Magnetic moments of Gd2NBr3 (P-1)

The starting structure is Materials Project mp-505435.

VASP relaxed the atoms and the lattice in PBE+U, with PBE PAW potentials (N, Br, Gd), a 520 eV cutoff, Gaussian smearing of 0.05 eV, U = 6 eV on Gd f and 3×3×2 k-points along the computed cell's own vectors. The spins are collinear and spin–orbit coupling is left out, so no moment has an orbital part. An atom's moment is the part within a sphere round it, so the atoms' moments needn't add up to the cell's. In a test, a search of spin orders like the one below ended with antiparallel spins for three in four known antiferromagnets, and with parallel ones for seven in eight ferromagnets.

Computing times, on virtual CPUs of a shared server
Method | k-points | Work | Runs | Total CPU time
PBE+U (VASP) | 3×3×2 | 1 cell of 24 atoms, relaxed | 6 | 72 h
A total includes any relaxation, mostly from another method's geometry, and further runs for band edges, spin states, other properties or references, whose cells and meshes can differ.

The PBE+U formation energy is against the pure elements, each relaxed by the same method. It includes the fitted corrections of Wang et al. (2021) that the Materials Project uses: −0.361 eV for each N and −0.534 eV for each Br. In a test on known compounds, such values lay typically 0.05 eV per atom from measured enthalpies, and over 0.18 in one case of ten. It doesn't show whether the crystal is stable against other compounds.

The crystal is triclinic (P-1). Its 24-atom cell in POSCAR format:
Gd2NBr3
1.0
8.6762 -0.0553 -0.3805
-1.3926 8.1828 0.1364
-3.0482 -3.2695 9.9446
N Br Gd
4 12 8
Direct
0.3572 0.0228 0.3972
0.6428 0.9772 0.6028
0.1015 0.0212 0.142
0.8985 0.9788 0.858
0.7483 0.788 0.1573
0.2517 0.212 0.8427
0.5238 0.1454 0.1641
0.4762 0.8546 0.8359
0.293 0.6852 0.1012
0.707 0.3148 0.8988
0.4011 0.4167 0.6062
0.5989 0.5833 0.3938
0.0432 0.4168 0.2413
0.9568 0.5832 0.7587
0.1019 0.8092 0.5214
0.8981 0.1908 0.4786
0.1138 0.8237 0.2576
0.8862 0.1763 0.7424
0.5842 0.9307 0.3777
0.4158 0.0693 0.6223
0.3148 0.2379 0.3101
0.6852 0.7621 0.6899
0.1515 0.9314 0.949
0.8485 0.0686 0.051

Spin moments in μB, in the same order of atoms:
PBE+U: 0.00 0.00 0.00 0.00 0.00 0.00 0.00 0.00 0.00 0.00 0.00 0.00 0.00 0.00 0.00 0.00 6.86 6.86 −6.86 −6.86 6.86 6.86 −6.86 −6.86

Net spin moment of the 24-atom cell: PBE+U gives 0.00 μB
Formation energy: PBE+U gives −2.164 eV/atom
Volume: PBE+U gives 29.08 Å³ per atom

In PBE+U the state given has antiparallel spins that cancel, and a gap at the computed k-points. Its spins started with sizes of 7 μB on Gd. The crystal was first relaxed from a start with parallel spins, and two other patterns of signs were then tried at that geometry. The lower lay 2 meV per atom of Gd below the first state, so it was relaxed in its turn and is the one given. The first had parallel spins, with a net moment of 56.00 μB for this cell. So small a difference leaves the true order open. The relaxation kept the symmetry of the atoms and their starting spins. Any distortions of under 0.02 Å were then averaged out.